Relaxed structures: TiTaAlC

In TiTaAlC, one Ti atom in 8 was replaced by V or Mn. All runs used one cell of 32 atoms, in which the atoms and the lattice relaxed.

TiTaAlC (P-6m2), relaxed in r2SCAN+rVV10:
{"group": "P-6m2", "cell": {"a": 3.049, "c": 13.83}, "sites": [["Al", "1b", 0, 0, 0.5], ["Al", "1e", "2/3", "1/3", 0], ["C", "2h", "1/3", "2/3", 0.2548], ["Ta", "2g", 0, 0, 0.162], ["Ti", "2i", "2/3", "1/3", 0.3372]]}

V substituting for Ti in TiTaAlC (P-6m2), 1 in 8, relaxed in r2SCAN:
{"group": "P3m1", "cell": {"a": 6.095, "c": 13.814}, "sites": [["Al", "1a", 0, 0, 0.5005], ["Al", "1b", "1/3", "2/3", 0.0004], ["Al", "3d", 0.0084, 0.5042, 0.4974], ["Al", "3d", 0.3322, 0.1661, 0.0005], ["C", "1c", "2/3", "1/3", 0.256], ["C", "1c", "2/3", "1/3", 0.7444], ["C", "3d", 0.1665, 0.333, 0.7448], ["C", "3d", 0.1685, 0.3371, 0.2566], ["Ta", "1a", 0, 0, 0.1644], ["Ta", "1a", 0, 0, 0.8378], ["Ta", "3d", 0.0002, 0.5001, 0.1628], ["Ta", "3d", 0.5002, 0.0003, 0.8377], ["Ti", "1b", "1/3", "2/3", 0.6628], ["Ti", "3d", 0.333, 0.1665, 0.6616], ["Ti", "3d", 0.3342, 0.1671, 0.3386], ["V", "1b", "1/3", "2/3", 0.3334]]}

V substituting for Ti in TiTaAlC (P-6m2), 1 in 8, relaxed in PBEsol:
{"group": "P3m1", "cell": {"a": 6.07, "c": 13.743}, "sites": [["Al", "1a", 0, 0, 0.5005], ["Al", "1b", "1/3", "2/3", 0.0004], ["Al", "3d", 0.0076, 0.5038, 0.4975], ["Al", "3d", 0.3324, 0.1662, 0.0005], ["C", "1c", "2/3", "1/3", 0.2561], ["C", "1c", "2/3", "1/3", 0.7441], ["C", "3d", 0.1665, 0.333, 0.7445], ["C", "3d", 0.1684, 0.3369, 0.2569], ["Ta", "1a", 0, 0, 0.1652], ["Ta", "1a", 0, 0, 0.8371], ["Ta", "3d", 0.0002, 0.5001, 0.1636], ["Ta", "3d", 0.5001, 0.0003, 0.8371], ["Ti", "1b", "1/3", "2/3", 0.6626], ["Ti", "3d", 0.3331, 0.1665, 0.6615], ["Ti", "3d", 0.3343, 0.1672, 0.3386], ["V", "1b", "1/3", "2/3", 0.3333]]}

V substituting for Ti in TiTaAlC (P-6m2), 1 in 8, relaxed in r2SCAN+rVV10:
{"group": "P3m1", "cell": {"a": 6.083, "c": 13.79}, "sites": [["Al", "1a", 0, 0, 0.5005], ["Al", "1b", "1/3", "2/3", 0.0004], ["Al", "3d", 0.0082, 0.5041, 0.4975], ["Al", "3d", 0.3322, 0.1661, 0.0005], ["C", "1c", "2/3", "1/3", 0.256], ["C", "1c", "2/3", "1/3", 0.7443], ["C", "3d", 0.1665, 0.333, 0.7447], ["C", "3d", 0.1685, 0.3371, 0.2567], ["Ta", "1a", 0, 0, 0.1643], ["Ta", "1a", 0, 0, 0.8379], ["Ta", "3d", 0.0002, 0.5001, 0.1627], ["Ta", "3d", 0.5002, 0.0003, 0.8378], ["Ti", "1b", "1/3", "2/3", 0.6626], ["Ti", "3d", 0.333, 0.1665, 0.6614], ["Ti", "3d", 0.3342, 0.1671, 0.3388], ["V", "1b", "1/3", "2/3", 0.3336]]}

V substituting for Ti in TiTaAlC (P-6m2), 1 in 8, relaxed in HSE06:
{"group": "P3m1", "cell": {"a": 6.077, "c": 13.779}, "sites": [["Al", "1a", 0, 0, 0.5005], ["Al", "1b", "1/3", "2/3", 0.0005], ["Al", "3d", 0.008, 0.504, 0.4972], ["Al", "3d", 0.3319, 0.166, 0.0005], ["C", "1c", "2/3", "1/3", 0.2571], ["C", "1c", "2/3", "1/3", 0.7433], ["C", "3d", 0.1665, 0.3329, 0.7437], ["C", "3d", 0.1689, 0.3378, 0.2577], ["Ta", "1a", 0, 0, 0.1654], ["Ta", "1a", 0, 0, 0.8372], ["Ta", "3d", 0.0001, 0.5001, 0.1635], ["Ta", "3d", 0.5002, 0.0004, 0.8371], ["Ti", "1b", "1/3", "2/3", 0.6629], ["Ti", "3d", 0.333, 0.1665, 0.6616], ["Ti", "3d", 0.3345, 0.1673, 0.3387], ["V", "1b", "1/3", "2/3", 0.3332]]}

V substituting for Ti in TiTaAlC (P-6m2), 1 in 8, relaxed in HISS:
{"group": "P3m1", "cell": {"a": 6.052, "c": 13.747}, "sites": [["Al", "1a", 0, 0, 0.5004], ["Al", "1b", "1/3", "2/3", 0.0005], ["Al", "3d", 0.0078, 0.5039, 0.497], ["Al", "3d", 0.3317, 0.1658, 0.0005], ["C", "1c", "2/3", "1/3", 0.2575], ["C", "1c", "2/3", "1/3", 0.7429], ["C", "3d", 0.1665, 0.3329, 0.7432], ["C", "3d", 0.1691, 0.3382, 0.2583], ["Ta", "1a", 0, 0, 0.1654], ["Ta", "1a", 0, 0, 0.8373], ["Ta", "3d", 0, 0.5, 0.1633], ["Ta", "3d", 0.5002, 0.0004, 0.8371], ["Ti", "1b", "1/3", "2/3", 0.663], ["Ti", "3d", 0.333, 0.1665, 0.6615], ["Ti", "3d", 0.3345, 0.1673, 0.3388], ["V", "1b", "1/3", "2/3", 0.3334]]}

Mn substituting for Ti in TiTaAlC (P-6m2), 1 in 8, spin-polarized, relaxed in r2SCAN:
{"group": "P3m1", "cell": {"a": 6.102, "c": 13.811}, "sites": [["Al", "1a", 0, 0, 0.4996], ["Al", "1b", "1/3", "2/3", 0.0004], ["Al", "3d", 0.0062, 0.5031, 0.4986], ["Al", "3d", 0.3341, 0.167, 0.0008], ["C", "1c", "2/3", "1/3", 0.2551], ["C", "1c", "2/3", "1/3", 0.7449], ["C", "3d", 0.166, 0.332, 0.2548], ["C", "3d", 0.1664, 0.3327, 0.7449], ["Mn", "1b", "1/3", "2/3", 0.3382], ["Ta", "1a", 0, 0, 0.1624], ["Ta", "1a", 0, 0, 0.8381], ["Ta", "3d", 0.0009, 0.5005, 0.1632], ["Ta", "3d", 0.5001, 0.0003, 0.8379], ["Ti", "1b", "1/3", "2/3", 0.6632], ["Ti", "3d", 0.3331, 0.1666, 0.6618], ["Ti", "3d", 0.3338, 0.1669, 0.3373]]}

Mn substituting for Ti in TiTaAlC (P-6m2), 1 in 8, spin-polarized, relaxed in PBEsol:
{"group": "P3m1", "cell": {"a": 6.063, "c": 13.693}, "sites": [["Al", "1a", 0, 0, 0.5], ["Al", "1b", "1/3", "2/3", 0.0008], ["Al", "3d", 0.0137, 0.5068, 0.4961], ["Al", "3d", 0.332, 0.166, 0.0013], ["C", "1c", "2/3", "1/3", 0.2564], ["C", "1c", "2/3", "1/3", 0.7434], ["C", "3d", 0.1662, 0.3324, 0.7441], ["C", "3d", 0.1685, 0.3369, 0.2581], ["Mn", "1b", "1/3", "2/3", 0.3332], ["Ta", "1a", 0, 0, 0.1662], ["Ta", "1a", 0, 0, 0.8372], ["Ta", "3d", 0.0009, 0.5004, 0.1643], ["Ta", "3d", 0.5003, 0.0007, 0.8369], ["Ti", "1b", "1/3", "2/3", 0.6625], ["Ti", "3d", 0.3326, 0.1663, 0.6603], ["Ti", "3d", 0.3349, 0.1674, 0.339]]}

Mn substituting for Ti in TiTaAlC (P-6m2), 1 in 8, spin-polarized, relaxed in r2SCAN+rVV10:
{"group": "P3m1", "cell": {"a": 6.088, "c": 13.788}, "sites": [["Al", "1a", 0, 0, 0.4996], ["Al", "1b", "1/3", "2/3", 0.0004], ["Al", "3d", 0.0065, 0.5033, 0.4985], ["Al", "3d", 0.3339, 0.1669, 0.0008], ["C", "1c", "2/3", "1/3", 0.2552], ["C", "1c", "2/3", "1/3", 0.7447], ["C", "3d", 0.1663, 0.3326, 0.2552], ["C", "3d", 0.1663, 0.3327, 0.7448], ["Mn", "1b", "1/3", "2/3", 0.3382], ["Ta", "1a", 0, 0, 0.1626], ["Ta", "1a", 0, 0, 0.8382], ["Ta", "3d", 0.0009, 0.5004, 0.163], ["Ta", "3d", 0.5001, 0.0003, 0.8379], ["Ti", "1b", "1/3", "2/3", 0.663], ["Ti", "3d", 0.3331, 0.1666, 0.6615], ["Ti", "3d", 0.3339, 0.1669, 0.3376]]}

Mn substituting for Ti in TiTaAlC (P-6m2), 1 in 8, spin-polarized, relaxed in HSE06:
{"group": "P3m1", "cell": {"a": 6.1, "c": 13.801}, "sites": [["Al", "1a", 0, 0, 0.4996], ["Al", "1b", "1/3", "2/3", 0.0003], ["Al", "3d", 0.3352, 0.1676, 0.0005], ["Al", "3d", 0.5005, 0.001, 0.5001], ["C", "1c", "2/3", "1/3", 0.2554], ["C", "1c", "2/3", "1/3", 0.7449], ["C", "3d", 0.164, 0.3279, 0.2536], ["C", "3d", 0.1665, 0.3329, 0.7444], ["Mn", "1b", "1/3", "2/3", 0.3413], ["Ta", "1a", 0, 0, 0.161], ["Ta", "1a", 0, 0, 0.8379], ["Ta", "3d", 0.0014, 0.5007, 0.1635], ["Ta", "3d", 0.5, 0.0001, 0.8377], ["Ti", "1b", "1/3", "2/3", 0.6638], ["Ti", "3d", 0.3329, 0.1665, 0.3359], ["Ti", "3d", 0.3335, 0.1668, 0.663]]}

Mn substituting for Ti in TiTaAlC (P-6m2), 1 in 8, spin-polarized, relaxed in HISS:
{"group": "P3m1", "cell": {"a": 6.083, "c": 13.776}, "sites": [["Al", "1a", 0, 0, 0.4997], ["Al", "1b", "1/3", "2/3", 0.0003], ["Al", "3d", 0.3356, 0.1678, 0.0004], ["Al", "3d", 0.5018, 0.0036, 0.5006], ["C", "1c", "2/3", "1/3", 0.2555], ["C", "1c", "2/3", "1/3", 0.7449], ["C", "3d", 0.1632, 0.3263, 0.253], ["C", "3d", 0.1665, 0.333, 0.7442], ["Mn", "1b", "1/3", "2/3", 0.3423], ["Ta", "1a", 0, 0, 0.1603], ["Ta", "1a", 0, 0, 0.8382], ["Ta", "3d", 0, 0.5, 0.8379], ["Ta", "3d", 0.0016, 0.5008, 0.1633], ["Ti", "1b", "1/3", "2/3", 0.6641], ["Ti", "3d", 0.3326, 0.1663, 0.3353], ["Ti", "3d", 0.3337, 0.1668, 0.6635]]}
